Relaxed structures: FeSb2

Films of FeSb2 with (001) faces were cut to different thicknesses. Each has the bulk's composition, and bare surfaces. The in-plane lattice was held at the bulk's, and all atoms relaxed.

FeSb2 (Pnnm), spin-polarized, relaxed in PBE:
{"group": "Pnnm", "cell": {"a": 5.757, "b": 6.512, "c": 3.316}, "sites": [["Fe", "2a", 0, 0, 0], ["Sb", "4g", 0.1983, 0.3549, 0]]}

The (001) surface of FeSb2 (Pnnm), 5.0 Å film, spin-polarized, relaxed in PBE:
9
Lattice="5.7571 0 0 0 6.5123 0 0 0 16.3182" pbc="T T F"
Sb 3.973 0.993 6.611
Sb 1.784 5.519 6.611
Fe 2.879 3.256 7.001
Fe 0 0 8.159
Sb 0.948 2.211 8.159
Sb 4.809 4.302 8.159
Fe 2.879 3.256 9.317
Sb 3.973 0.993 9.707
Sb 1.784 5.519 9.707

The (001) surface of FeSb2 (Pnnm), 6.6 Å film, spin-polarized, relaxed in PBE:
12
Lattice="5.7571 0 0 0 6.5123 0 0 0 17.9773" pbc="T T F"
Sb 3.984 0.976 6.606
Sb 1.773 5.536 6.606
Fe 2.879 3.256 6.658
Fe 0 0 8.098
Sb 1.118 2.276 8.136
Sb 4.639 4.236 8.136
Sb 3.996 0.98 9.841
Sb 1.761 5.533 9.841
Fe 2.879 3.256 9.879
Fe 0 0 11.319
Sb 1.106 2.28 11.371
Sb 4.651 4.233 11.371

The (001) surface of FeSb2 (Pnnm), 8.3 Å film, spin-polarized, relaxed in PBE:
15
Lattice="5.7571 0 0 0 6.5123 0 0 0 19.6364" pbc="T T F"
Sb 3.986 0.954 6.563
Sb 1.771 5.559 6.563
Fe 2.879 3.256 6.773
Fe 0 0 8.16
Sb 1.094 2.263 8.16
Sb 4.663 4.249 8.16
Sb 4.017 0.928 9.818
Fe 2.879 3.256 9.818
Sb 1.74 5.584 9.818
Fe 0 0 11.477
Sb 1.094 2.263 11.477
Sb 4.663 4.249 11.477
Fe 2.879 3.256 12.864
Sb 3.986 0.954 13.074
Sb 1.771 5.559 13.074
